Relaxed structures from a DFT study of Si on F's site in AlF3 (R-3c)

They can include metastable forms and reference structures, such as a clean host or a free molecule. Learned potentials proposed many of the starting structures, and made any amorphous part.

A periodic cell (Al16F47Si, charge -3), relaxed in r2SCAN:
64
Lattice="-4.884 -8.4593 0 -9.768 0 0 -4.884 -2.8198 -8.323" pbc="T T T"
Al -14.583 -2.828 -8.301
F -13.594 -4.108 -7.582
F -9.273 -9.736 -7.482
F -8.746 -7.313 -7.378
F -6.922 -5.589 -7.39
F -14.27 -9.861 -7.283
F -11.098 -8.073 -7.339
F -16.055 -8.04 -7.346
F -13.571 -7.436 -7.325
F -11.732 -5.62 -7.272
F -8.723 -3.836 -7.251
F -6.288 -3.156 -7.309
F -11.202 -3.142 -7.247
Al -14.658 -8.439 -6.259
Al -7.294 -4.226 -6.262
Al -9.644 -8.469 -6.236
Al -12.297 -4.259 -6.15
F -10.912 -9.306 -5.289
F -13.066 -5.798 -5.258
F -5.976 -4.801 -5.266
F -15.682 -9.481 -5.242
F -13.265 -8.835 -5.188
F -8.184 -8.314 -5.203
F -15.082 -7.082 -5.212
F -10.189 -6.994 -5.244
F -8.342 -5.282 -5.233
F -10.722 -4.569 -5.214
F -7.672 -2.825 -5.194
Si -3.96 -2.854 -4.97
Al -12.164 -9.844 -4.172
Al -14.521 -5.618 -4.189
Al -9.758 -5.628 -4.185
Al -7.41 -9.752 -4.144
F -6.332 -6.009 -3.199
F -11.716 -8.442 -3.132
F -6.756 -8.377 -3.12
F -13.632 -6.897 -3.141
F -8.756 -6.671 -3.097
F -11.184 -5.972 -3.125
F -9.323 -4.207 -3.143
F -11.096 -2.355 -3.108
F -6.32 -2.4 -3.082
F -8.694 -1.722 -3.119
F -3.852 -1.098 -2.757
F -4.484 -4.69 -2.692
Al -4.58 -2.808 -2.571
Al -12.194 -7.064 -2.105
Al -7.274 -7.021 -2.085
Al -9.74 -2.773 -2.1
F -3.362 -3.114 -1.184
F -13.169 -8.141 -1.067
F -10.76 -7.366 -1.054
F -12.568 -5.658 -1.054
F -7.668 -5.579 -1.082
F -10.741 -3.883 -1.085
F -5.878 -3.767 -1.081
F -8.344 -3.157 -1.057
F -10.21 -1.359 -1.091
F -5.849 -7.379 -1.036
F -5.303 -1.404 -0.965
F -8.29 -7.979 -0.934
Al -12.216 -4.185 -0.091
Al -7.208 -4.162 -0.039
Al -4.913 -0.028 -0.003

A periodic cell (Al16F47Si, charge +3), relaxed in r2SCAN:
64
Lattice="-4.884 -8.4593 0 -9.768 0 0 -4.884 -2.8198 -8.323" pbc="T T T"
F -14.223 -9.866 -7.265
F -11.126 -8.185 -7.336
F -16.056 -8.069 -7.259
F -8.7 -7.307 -7.263
F -11.594 -5.767 -7.349
F -6.847 -5.568 -7.293
F -13.554 -3.907 -7.327
F -8.728 -3.862 -7.285
F -9.254 -9.939 -7.202
F -13.568 -7.371 -7.236
F -11.203 -3.164 -7.219
F -6.043 -3.098 -7.008
Al -12.053 -4.459 -6.383
Al -14.632 -8.444 -6.251
Al -9.717 -8.292 -6.28
Al -7.443 -4.311 -6.204
Si -4.83 -2.742 -5.604
F -10.728 -9.646 -5.297
F -15.728 -9.536 -5.21
F -13.218 -8.834 -5.184
F -8.348 -8.838 -5.17
F -10.241 -7.05 -5.164
F -15.039 -7.029 -5.173
F -8.362 -5.383 -5.197
F -13.204 -5.211 -5.247
F -10.791 -4.536 -5.169
F -5.879 -4.515 -5.163
F -7.713 -2.85 -5.167
Al -14.599 -5.694 -4.078
Al -9.764 -5.64 -4.096
Al -7.414 -1.398 -4.074
Al -7.221 -9.652 -3.985
F -11.718 -8.443 -3.167
F -11.199 -2.48 -3.173
F -6.235 -2.45 -3.195
F -13.583 -6.735 -3.106
F -8.739 -6.746 -3.125
F -11.185 -5.915 -3.087
F -6.289 -5.922 -3.071
F -9.285 -4.214 -3.133
F -4.41 -4.208 -3.147
F -3.799 -1.727 -3.126
F -6.73 -8.34 -3.025
F -8.789 -1.716 -3.048
Al -12.133 -7.023 -2.08
Al -9.763 -2.859 -2.067
Al -7.33 -6.981 -2.032
Al -4.848 -2.82 -2.037
F -13.136 -8.168 -1.1
F -10.752 -3.916 -1.06
F -5.894 -3.936 -1.113
F -8.286 -8.133 -1.031
F -10.738 -7.377 -1.034
F -12.631 -5.664 -0.993
F -7.835 -5.636 -1.032
F -8.33 -3.128 -1.001
F -3.415 -3.145 -1.033
F -10.253 -1.419 -1.02
F -5.3 -1.409 -1.023
F -5.88 -7.324 -0.941
Al -14.564 -8.461 -0.19
Al -7.314 -4.282 -0.052
Al -9.745 -8.431 -0.009
Al -12.157 -4.216 -0.018

A periodic cell (Al38F113Si, charge +3), relaxed in r2SCAN:
152
Lattice="0 0 -12.4844 7.326 9.8692 4.1615 12.21 -1.4099 -4.1615" pbc="T T T"
F 12.692 -0.062 -15.546
Al 12.25 1.602 -14.61
Si 12.237 -1.32 -13.967
F 11.234 0.192 -13.641
F 6.324 0.329 -13.516
F 8.775 1.022 -13.541
F 13.599 1.023 -13.508
F 11.777 2.803 -13.46
F 16.082 5.31 -13.504
Al 4.891 0.007 -12.485
Al 9.614 -0.015 -12.393
Al 12.233 4.266 -12.428
F 10.826 -1.055 -11.53
F 10.22 1.375 -11.492
F 8.344 3.103 -11.488
F 15.702 7.433 -11.465
F 3.396 -0.334 -11.374
F 8.257 -0.343 -11.382
F 5.26 1.398 -11.422
F 13.256 3.177 -11.424
F 5.893 3.884 -11.446
F 10.795 3.87 -11.423
F 15.672 4.007 -11.375
F 12.684 5.662 -11.423
F 18.368 8.189 -11.167
Al 4.869 2.837 -10.416
Al 9.756 2.783 -10.425
Al 12.217 7.059 -10.384
Al 14.659 2.944 -10.312
Al 16.922 6.939 -10.346
F 11.806 0.023 -9.393
F 3.752 1.725 -9.395
F 8.727 1.703 -9.409
F 13.654 1.781 -9.364
F 6.261 2.468 -9.358
F 11.175 2.456 -9.366
F 9.278 4.17 -9.404
F 11.197 5.912 -9.424
F 6.302 5.976 -9.365
F 8.754 6.686 -9.355
F 6.84 -0.014 -9.326
F 4.423 4.211 -9.325
F 14.144 4.281 -9.287
F 16.039 5.914 -9.289
F 13.636 6.743 -9.313
F 11.748 8.448 -9.315
F 16.674 8.424 -9.339
Al 9.774 5.524 -8.402
Al 7.301 1.415 -8.331
Al 12.219 1.431 -8.316
Al 4.875 5.646 -8.323
Al 14.579 5.652 -8.221
Al 2.52 1.644 -8.147
F 10.317 6.913 -7.368
F 8.403 8.776 -7.358
F 3.408 0.36 -7.345
F 8.313 0.355 -7.286
F 13.245 0.352 -7.294
F 1.053 1.081 -7.308
F 5.86 1.092 -7.288
F 10.799 1.05 -7.268
F 7.743 2.836 -7.314
F 12.639 2.829 -7.271
F 10.759 4.486 -7.311
F 5.894 4.621 -7.269
F 8.364 5.31 -7.291
F 5.337 7.121 -7.272
F 2.974 2.981 -7.21
F 15.636 4.584 -7.232
F 13.15 5.351 -7.22
F 15.053 7.069 -7.24
F 13.164 8.792 -7.245
Al 9.898 8.222 -6.392
Al 9.731 0.017 -6.263
Al 7.341 4.238 -6.266
Al 0.006 -0.001 -6.192
Al 4.873 0.021 -6.244
Al 12.18 4.222 -6.221
Al 14.581 8.44 -6.169
F 6.295 -0.315 -5.207
F 9.356 1.413 -5.193
F 14.246 1.413 -5.202
F 4.434 1.465 -5.245
F 11.205 3.143 -5.174
F 6.326 3.195 -5.222
F 8.758 3.911 -5.198
F 13.643 3.909 -5.205
F 11.714 5.641 -5.18
F 16.683 5.642 -5.193
F 6.941 5.702 -5.232
F 13.576 7.357 -5.178
F 18.486 7.416 -5.224
F 8.737 7.5 -5.248
F 11.127 8.148 -5.159
F 16.042 8.12 -5.168
F 6.292 8.187 -5.164
F 11.181 -0.343 -5.145
F 3.885 3.993 -5.149
Al 9.752 2.835 -4.165
Al 4.909 2.862 -4.18
Al 14.702 2.86 -4.206
Al 7.363 6.983 -4.087
Al 12.187 7.022 -4.107
Al 17.074 7.048 -4.142
F 2.894 0.028 -3.151
F 5.896 1.756 -3.153
F 13.257 2.529 -3.151
F 7.749 0.002 -3.125
F 10.812 1.723 -3.117
F 3.486 2.538 -3.134
F 8.36 2.468 -3.105
F 10.219 4.205 -3.091
F 15.092 4.244 -3.126
F 5.348 4.264 -3.131
F 8.378 5.951 -3.116
F 13.203 5.963 -3.09
F 5.895 6.735 -3.13
F 10.758 6.708 -3.088
F 15.656 6.712 -3.097
F 7.754 8.47 -3.136
F 12.591 8.473 -3.125
F 17.517 8.461 -3.1
Al 7.305 1.409 -2.101
Al 2.508 1.461 -2.139
Al 4.897 5.646 -2.072
Al 14.649 5.638 -2.067
Al 9.795 5.614 -2.031
F 1.507 0.34 -1.103
F 6.898 2.801 -1.052
F 11.175 8.827 -1.069
F 3.881 1.071 -1.035
F 8.771 4.542 -1.036
F 13.645 4.541 -1.034
F 3.916 4.553 -1.05
F 6.341 5.307 -1.048
F 11.223 5.294 -1.005
F 9.346 7.038 -1.016
F 14.222 7.05 -1.02
F 16.079 8.813 -1.035
F 8.753 9.521 -1.034
Al 7.326 4.206 -0.013
Al 9.783 8.456 0.012
Al 14.617 8.488 -0.024
F 3.435 3.177 1.045
F 7.767 5.6 1.039
F 5.914 7.394 1.031
F 10.805 7.407 1.043
F 8.353 8.121 1.075
F 13.239 8.136 1.075
Al 7.334 6.994 2.049
F 6.869 8.424 3.138
Al 7.413 9.853 3.935

A periodic cell (Al16F47Si, charge +3), relaxed in r2SCAN:
64
Lattice="-4.884 -8.4593 0 -9.768 0 0 -4.884 -2.8198 -8.323" pbc="T T T"
F -11.513 -5.748 -7.532
F -11.133 -8.175 -7.416
F -14.324 -9.907 -7.29
F -16.049 -8.015 -7.307
F -6.975 -5.542 -7.328
F -6.449 -3.017 -7.335
F -13.515 -7.397 -7.243
F -8.769 -7.348 -7.246
F -8.925 -3.874 -7.177
F -13.94 -3.811 -7.199
F -9.147 -9.961 -7.128
F -11.71 -3.436 -6.744
Al -14.66 -8.426 -6.27
Al -9.82 -8.311 -6.226
Al -7.353 -4.191 -6.225
Si -13.186 -2.791 -6.09
Al -11.486 -5.21 -5.964
F -10.479 -6.681 -5.379
F -15.832 -9.484 -5.291
F -13.05 -5.276 -5.278
F -5.822 -4.525 -5.289
F -10.816 -9.362 -5.223
F -13.299 -8.827 -5.19
F -15.017 -6.994 -5.217
F -7.73 -2.807 -5.166
F -8.442 -8.597 -5.087
F -8.289 -5.317 -5.121
F -10.545 -4.362 -4.846
Al -4.899 -5.604 -4.161
Al -12.248 -9.822 -4.14
Al -7.316 -9.673 -4.037
Al -9.569 -5.541 -3.882
F -4.403 -4.135 -3.266
F -6.343 -5.869 -3.151
F -11.193 -2.456 -3.223
F -6.27 -2.377 -3.166
F -11.824 -8.394 -3.119
F -6.699 -8.357 -3.081
F -8.724 -6.858 -3.149
F -13.605 -6.608 -3.131
F -8.77 -1.699 -3.071
F -3.834 -1.645 -3.062
F -11.073 -5.981 -3.01
F -9.103 -4.197 -2.913
Al -7.264 -6.983 -2.107
Al -9.783 -2.764 -2.061
Al -4.895 -2.805 -2.118
Al -12.233 -7.039 -2.034
F -5.978 -3.976 -1.268
F -8.197 -8.151 -1.074
F -7.904 -5.663 -1.104
F -10.822 -3.844 -1.094
F -3.522 -3.19 -1.051
F -10.378 -1.366 -1.099
F -13.324 -8.132 -1.019
F -5.861 -7.15 -1.014
F -12.643 -5.658 -0.978
F -5.303 -1.418 -0.977
F -10.871 -7.505 -0.909
F -8.401 -3.041 -0.909
Al -5.085 -8.44 -0.158
Al -7.351 -4.294 -0.16
Al -9.605 -8.439 -0.111
Al -2.451 -4.181 -0.02

A periodic cell (Al16F47Si, charge -2, atomic moments summing to 0.4 μB), relaxed in r2SCAN:
64
Lattice="-4.884 -8.4593 0 -9.768 0 0 -4.884 -2.8198 -8.323" pbc="T T T"
Al -14.597 -2.863 -8.303
Al -9.771 -2.838 -8.31
F -13.593 -4.188 -7.679
F -9.334 -9.746 -7.44
F -14.225 -9.87 -7.277
F -16.067 -8.112 -7.305
F -11.155 -8.099 -7.323
F -13.622 -7.418 -7.295
F -8.759 -7.316 -7.331
F -11.711 -5.679 -7.296
F -6.881 -5.64 -7.313
F -8.708 -3.875 -7.284
F -11.166 -3.18 -7.297
F -6.285 -3.205 -7.298
Al -14.655 -8.465 -6.228
Al -9.699 -8.42 -6.239
Al -12.264 -4.294 -6.246
Al -7.296 -4.248 -6.24
F -15.633 -9.513 -5.195
F -10.871 -9.318 -5.231
F -13.237 -8.809 -5.181
F -8.253 -8.382 -5.186
F -15.104 -7.108 -5.174
F -10.232 -6.987 -5.235
F -13.115 -5.737 -5.213
F -8.366 -5.288 -5.231
F -6.015 -4.799 -5.172
F -10.751 -4.578 -5.208
Si -3.904 -2.857 -5.154
F -7.678 -2.819 -5.203
Al -12.176 -9.852 -4.166
Al -7.376 -9.797 -4.151
Al -14.574 -5.662 -4.171
Al -9.777 -5.63 -4.178
F -11.762 -8.455 -3.1
F -6.821 -8.41 -3.109
F -13.65 -6.789 -3.071
F -8.747 -6.676 -3.109
F -11.191 -5.983 -3.107
F -6.281 -6.003 -3.098
F -9.337 -4.227 -3.133
F -11.164 -2.455 -3.107
F -6.304 -2.431 -3.087
F -8.715 -1.755 -3.129
F -4.451 -4.403 -2.902
F -3.819 -1.419 -2.708
Al -12.198 -7.055 -2.074
Al -7.293 -7.05 -2.074
Al -9.769 -2.801 -2.101
Al -4.817 -2.775 -2.125
F -5.892 -3.851 -1.07
F -8.336 -3.201 -1.085
F -10.241 -1.373 -1.135
F -13.188 -8.12 -1.048
F -8.336 -8.062 -1.003
F -10.758 -7.387 -1.045
F -5.889 -7.414 -1.013
F -12.596 -5.644 -1.036
F -7.717 -5.632 -1.045
F -10.755 -3.898 -1.049
F -3.417 -3.157 -1.034
F -5.354 -1.447 -0.948
Al -12.194 -4.223 -0.015
Al -7.291 -4.217 -0.014

A periodic cell (Al16F47Si, charge +2, atomic moments summing to 0.5 μB), relaxed in r2SCAN:
64
Lattice="-4.884 -8.4593 0 -9.768 0 0 -4.884 -2.8198 -8.323" pbc="T T T"
F -11.659 -5.741 -7.357
F -14.144 -9.879 -7.328
F -16.059 -8.169 -7.309
F -11.204 -8.189 -7.308
F -13.63 -7.363 -7.271
F -8.735 -7.411 -7.304
F -6.911 -5.671 -7.307
F -13.57 -3.924 -7.29
F -8.763 -3.904 -7.295
F -6.262 -3.223 -7.265
F -9.333 -9.921 -7.223
F -11.191 -3.151 -7.234
Al -12.098 -4.4 -6.372
Al -14.611 -8.506 -6.306
Al -9.762 -8.421 -6.278
Al -7.347 -4.268 -6.273
F -15.61 -9.643 -5.272
F -10.746 -9.476 -5.157
F -8.289 -8.862 -5.195
F -13.207 -8.82 -5.221
F -15.108 -7.179 -5.193
F -10.172 -7.037 -5.234
F -13.236 -5.313 -5.249
F -8.359 -5.301 -5.225
F -5.895 -4.715 -5.22
F -10.827 -4.557 -5.168
F -7.657 -2.843 -5.198
Si -4.213 -2.904 -4.857
Al -14.681 -5.818 -4.184
Al -7.351 -1.408 -4.151
Al -16.904 -9.739 -4.117
Al -9.751 -5.656 -4.145
F -4.43 -4.132 -3.307
F -8.713 -6.748 -3.156
F -3.895 -1.784 -3.194
F -11.79 -8.488 -3.099
F -6.786 -8.412 -3.094
F -13.615 -6.714 -3.13
F -11.174 -6.012 -3.119
F -6.283 -5.964 -3.074
F -9.326 -4.248 -3.124
F -11.208 -2.491 -3.137
F -6.28 -2.486 -3.1
F -8.765 -1.773 -3.129
Al -12.181 -7.066 -2.068
Al -9.738 -2.855 -2.072
Al -7.332 -7.044 -2.049
Al -4.944 -2.832 -1.945
F -8.33 -8.195 -1.09
F -12.637 -5.645 -1.066
F -5.879 -4.029 -1.085
F -10.764 -3.911 -1.06
F -3.455 -3.183 -1.083
F -10.171 -1.432 -1.05
F -13.221 -8.122 -1.041
F -10.765 -7.404 -1.021
F -5.91 -7.377 -0.994
F -7.832 -5.682 -1.035
F -8.291 -3.179 -1.047
F -5.35 -1.429 -0.993
Al -9.746 -8.452 -0.001
Al -12.178 -4.263 -0.019
Al -7.338 -4.314 -0.03
Al -9.764 -0.017 -0.033

A periodic cell (Al16F47Si, charge +2, atomic moments summing to 0.5 μB), relaxed in r2SCAN:
64
Lattice="-4.884 -8.4593 0 -9.768 0 0 -4.884 -2.8198 -8.323" pbc="T T T"
Al -14.627 -11.248 -8.321
F -14.156 -9.865 -7.301
F -16.053 -8.139 -7.31
F -11.187 -8.149 -7.32
F -8.722 -7.395 -7.293
F -13.621 -7.349 -7.263
F -11.66 -5.701 -7.345
F -6.908 -5.643 -7.296
F -13.603 -3.911 -7.262
F -8.776 -3.888 -7.281
F -6.272 -3.194 -7.278
F -9.335 -9.912 -7.202
F -11.202 -3.129 -7.246
Al -14.622 -8.48 -6.292
Al -9.763 -8.391 -6.27
Al -12.087 -4.365 -6.346
Al -7.353 -4.239 -6.274
F -15.651 -9.603 -5.255
F -10.776 -9.42 -5.172
F -8.304 -8.85 -5.182
F -13.23 -8.792 -5.197
F -15.117 -7.137 -5.189
F -10.156 -6.996 -5.235
F -13.214 -5.328 -5.234
F -8.322 -5.274 -5.195
F -5.836 -4.657 -5.244
F -10.797 -4.526 -5.165
F -7.649 -2.815 -5.2
Si -4.257 -2.95 -4.995
Al -14.665 -5.797 -4.161
Al -12.23 -9.836 -4.146
Al -16.935 -9.702 -4.075
Al -9.738 -5.629 -4.135
F -4.432 -4.123 -3.312
F -3.841 -1.753 -3.165
F -11.787 -8.46 -3.087
F -6.772 -8.371 -3.073
F -13.622 -6.709 -3.103
F -8.715 -6.73 -3.142
F -11.173 -5.985 -3.12
F -6.295 -5.923 -3.086
F -9.317 -4.229 -3.106
F -11.197 -2.472 -3.15
F -6.262 -2.448 -3.119
F -8.757 -1.753 -3.125
Al -12.17 -7.042 -2.058
Al -9.736 -2.827 -2.071
Al -7.327 -7.001 -2.037
Al -4.915 -2.795 -1.978
F -8.306 -8.149 -1.055
F -12.627 -5.622 -1.061
F -5.878 -3.968 -1.093
F -10.763 -3.874 -1.054
F -3.448 -3.163 -1.075
F -10.175 -1.391 -1.063
F -13.201 -8.101 -1.013
F -10.748 -7.369 -1.02
F -5.89 -7.32 -0.994
F -7.827 -5.636 -1.036
F -8.298 -3.135 -1.03
F -5.324 -1.393 -1.01
Al -14.652 -8.443 -0.045
Al -7.33 -4.269 -0.029
Al -12.176 -4.236 -0.016

A periodic cell (Al16F47Si, charge +2, net moment 1 μB), relaxed in HSE06:
64
Lattice="-4.884 -8.4593 0 -9.768 0 0 -4.884 -2.8198 -8.323" pbc="T T T"
Al -14.608 -2.84 -8.302
Al -9.772 -2.821 -8.308
F -8.915 -7.363 -7.517
F -14.256 -9.798 -7.365
F -11.359 -8.222 -7.342
F -13.695 -7.279 -7.308
F -11.731 -5.7 -7.296
F -7 -5.647 -7.312
F -13.617 -3.904 -7.253
F -6.281 -3.213 -7.319
F -11.227 -3.116 -7.252
F -9.325 -9.891 -7.199
F -16.128 -8.079 -7.228
F -8.762 -3.822 -7.229
Al -9.883 -8.382 -6.418
Al -14.619 -8.403 -6.303
Al -12.181 -4.325 -6.322
Al -7.314 -4.24 -6.257
F -8.336 -8.358 -5.434
F -13.197 -8.818 -5.281
F -10.29 -6.966 -5.339
F -15.532 -9.749 -5.249
F -8.324 -5.319 -5.169
F -13.189 -5.243 -5.176
F -5.89 -4.646 -5.247
F -10.739 -4.522 -5.232
F -7.646 -2.81 -5.231
F -10.671 -9.425 -5.128
F -15.05 -7.117 -5.124
Si -11.892 -2.265 -4.69
Al -12.217 -9.868 -4.184
Al -9.79 -5.64 -4.225
Al -4.884 -5.614 -4.149
Al -8.267 -8.751 -3.789
F -8.76 -7.06 -3.27
F -11.143 -6.04 -3.156
F -4.509 -4.094 -3.204
F -11.179 -2.708 -3.239
F -8.824 -1.813 -3.222
F -11.871 -8.464 -3.139
F -13.644 -6.622 -3.08
F -6.344 -5.935 -3.076
F -9.301 -4.352 -3.068
F -6.42 -2.479 -3.055
F -6.794 -8.37 -2.973
F -4.278 -1.395 -2.9
Al -12.205 -7.057 -2.083
Al -9.694 -2.853 -2.066
Al -5.013 -2.841 -1.998
Al -7.192 -6.957 -1.895
F -3.446 -3.14 -1.172
F -10.745 -7.469 -1.107
F -12.538 -5.635 -1.064
F -7.9 -5.599 -1.082
F -5.933 -4.016 -1.052
F -10.157 -1.379 -1.12
F -13.202 -8.097 -1.007
F -8.297 -8.102 -1.036
F -10.753 -3.841 -1.032
F -8.28 -3.091 -1.048
F -5.813 -7.277 -0.914
F -5.381 -1.515 -0.837
Al -2.465 -4.207 -0.051
Al -7.381 -4.225 -0.023

A periodic cell (Al16F47Si, charge +1), relaxed in HSE06:
64
Lattice="-4.884 -8.4593 0 -9.768 0 0 -4.884 -2.8198 -8.323" pbc="T T T"
Al -12.251 -7.031 -8.316
Al -14.586 -2.87 -8.306
Al -9.738 -2.852 -8.319
F -8.894 -7.372 -7.522
F -14.215 -9.817 -7.402
F -11.317 -8.209 -7.335
F -13.687 -7.331 -7.29
F -11.758 -5.68 -7.276
F -6.96 -5.668 -7.341
F -13.593 -3.918 -7.266
F -6.256 -3.234 -7.31
F -11.177 -3.143 -7.318
F -9.295 -9.899 -7.209
F -16.123 -8.109 -7.242
F -8.719 -3.856 -7.239
Al -9.851 -8.403 -6.393
Al -14.633 -8.473 -6.292
Al -7.287 -4.281 -6.26
Al -12.137 -4.262 -6.236
F -8.341 -8.314 -5.402
F -15.519 -9.817 -5.329
F -13.189 -8.862 -5.286
F -10.301 -7.038 -5.297
F -5.852 -4.672 -5.261
F -10.61 -4.65 -5.278
F -10.695 -9.499 -5.176
F -8.249 -5.399 -5.186
F -13.172 -5.334 -5.182
F -7.648 -2.868 -5.223
F -15.05 -7.164 -5.116
Si -11.945 -2.358 -4.721
Al -9.714 -5.718 -4.211
Al -14.617 -5.644 -4.162
Al -7.321 -1.446 -4.2
Al -8.107 -8.941 -3.818
F -11.109 -2.837 -3.277
F -11.862 -8.494 -3.162
F -8.675 -7.05 -3.244
F -4.48 -4.093 -3.221
F -8.802 -1.84 -3.224
F -13.619 -6.646 -3.077
F -11.104 -6.065 -3.144
F -6.29 -5.922 -3.062
F -9.22 -4.411 -3.066
F -6.416 -2.515 -3.066
F -6.72 -8.364 -2.942
F -4.368 -1.29 -2.859
Al -12.172 -7.088 -2.098
Al -9.693 -2.899 -2.102
Al -4.991 -2.83 -2.018
Al -7.194 -6.969 -1.921
F -3.418 -3.158 -1.196
F -10.717 -7.506 -1.134
F -12.524 -5.667 -1.071
F -7.854 -5.61 -1.06
F -5.918 -3.998 -1.051
F -10.146 -1.415 -1.13
F -13.188 -8.12 -1.028
F -8.262 -8.126 -1.018
F -10.734 -3.891 -1.04
F -8.289 -3.121 -1.049
F -5.813 -7.296 -0.9
F -5.356 -1.562 -0.812
Al -12.217 -4.235 -0.063

A periodic cell (Al16F47Si, net moment 1 μB), relaxed in HSE06:
64
Lattice="-4.884 -8.4593 0 -9.768 0 0 -4.884 -2.8198 -8.323" pbc="T T T"
Al -9.778 -2.828 -8.292
F -13.596 -4.157 -7.636
F -11.131 -8.177 -7.363
F -16.058 -8.107 -7.302
F -13.6 -7.428 -7.272
F -8.753 -7.412 -7.335
F -11.663 -5.748 -7.35
F -6.917 -5.651 -7.292
F -8.712 -3.863 -7.279
F -11.203 -3.204 -7.268
F -6.232 -3.223 -7.259
F -14.257 -9.887 -7.248
F -9.224 -9.978 -7.127
Al -12.245 -4.423 -6.354
Al -14.663 -8.473 -6.229
Al -9.741 -8.392 -6.229
Al -7.309 -4.248 -6.24
F -13.2 -5.643 -5.279
F -15.714 -9.501 -5.199
F -10.796 -9.417 -5.209
F -13.243 -8.818 -5.183
F -15.135 -7.114 -5.154
F -10.252 -6.983 -5.25
F -8.359 -5.28 -5.221
F -5.913 -4.682 -5.194
F -10.828 -4.598 -5.206
F -7.657 -2.819 -5.202
Si -3.705 -2.825 -5.2
F -8.316 -8.457 -5.127
Al -12.193 -9.851 -4.164
Al -14.624 -5.705 -4.176
Al -9.779 -5.626 -4.175
Al -7.362 -9.676 -4.048
F -4.337 -4.115 -3.281
F -9.372 -4.212 -3.155
F -11.803 -8.448 -3.111
F -6.779 -8.35 -3.054
F -13.637 -6.685 -3.069
F -8.715 -6.67 -3.133
F -11.173 -5.992 -3.101
F -11.202 -2.435 -3.134
F -6.232 -2.416 -3.143
F -8.713 -1.775 -3.127
F -6.244 -5.922 -3.04
F -3.83 -1.479 -2.764
Al -12.186 -7.044 -2.069
Al -9.777 -2.81 -2.112
Al -7.307 -7.006 -2.035
Al -4.858 -2.757 -2.046
F -5.892 -3.932 -1.151
F -10.245 -1.361 -1.156
F -10.773 -3.865 -1.052
F -8.341 -3.204 -1.073
F -13.227 -8.073 -1.04
F -8.342 -8.072 -1.007
F -10.776 -7.413 -1.027
F -12.594 -5.639 -1.04
F -7.79 -5.638 -1.041
F -3.459 -3.205 -1.04
F -5.892 -7.346 -0.93
F -5.365 -1.457 -0.922
Al -7.307 -4.272 -0.045
Al -12.185 -4.234 -0.011
Al -9.742 -0.06 -0.032

A periodic cell (Al16F47Si, charge -1), relaxed in HSE06:
64
Lattice="-4.884 -8.4593 0 -9.768 0 0 -4.884 -2.8198 -8.323" pbc="T T T"
Al -9.767 -2.828 -8.296
F -13.566 -4.125 -7.68
F -11.129 -8.131 -7.363
F -14.225 -9.869 -7.275
F -16.056 -8.108 -7.299
F -13.606 -7.426 -7.273
F -8.756 -7.382 -7.348
F -11.71 -5.702 -7.306
F -6.91 -5.65 -7.302
F -8.706 -3.861 -7.276
F -11.172 -3.169 -7.277
F -6.266 -3.231 -7.304
F -9.267 -9.894 -7.242
Al -12.244 -4.312 -6.278
Al -14.654 -8.478 -6.228
Al -9.728 -8.389 -6.236
Al -7.296 -4.246 -6.239
F -10.23 -6.964 -5.255
F -15.666 -9.522 -5.21
F -10.873 -9.304 -5.23
F -13.252 -8.823 -5.172
F -8.29 -8.45 -5.187
F -13.172 -5.644 -5.214
F -8.369 -5.275 -5.233
F -5.993 -4.793 -5.17
F -10.782 -4.576 -5.192
F -7.65 -2.819 -5.202
Si -3.905 -2.816 -5.2
F -15.11 -7.134 -5.148
Al -12.18 -9.853 -4.164
Al -14.612 -5.708 -4.167
Al -9.77 -5.62 -4.177
Al -7.362 -9.786 -4.127
F -4.382 -4.205 -3.159
F -11.794 -8.449 -3.102
F -6.827 -8.399 -3.097
F -13.638 -6.713 -3.056
F -8.722 -6.671 -3.131
F -11.172 -5.991 -3.105
F -9.34 -4.229 -3.13
F -11.172 -2.469 -3.126
F -6.268 -2.408 -3.097
F -8.708 -1.777 -3.128
F -6.244 -5.968 -3.04
F -3.803 -1.512 -2.725
Al -12.182 -7.046 -2.072
Al -7.304 -7.04 -2.06
Al -9.767 -2.812 -2.108
Al -4.852 -2.763 -2.055
F -10.236 -1.367 -1.161
F -13.22 -8.07 -1.053
F -5.892 -3.9 -1.11
F -8.34 -3.203 -1.07
F -8.342 -8.075 -1.014
F -10.763 -7.406 -1.038
F -5.894 -7.38 -0.969
F -12.58 -5.639 -1.041
F -7.749 -5.639 -1.041
F -10.762 -3.875 -1.044
F -3.45 -3.207 -1.029
F -5.355 -1.452 -0.918
Al -12.182 -4.232 -0.009
Al -7.305 -4.239 -0.021
Al -9.735 -0.055 -0.024
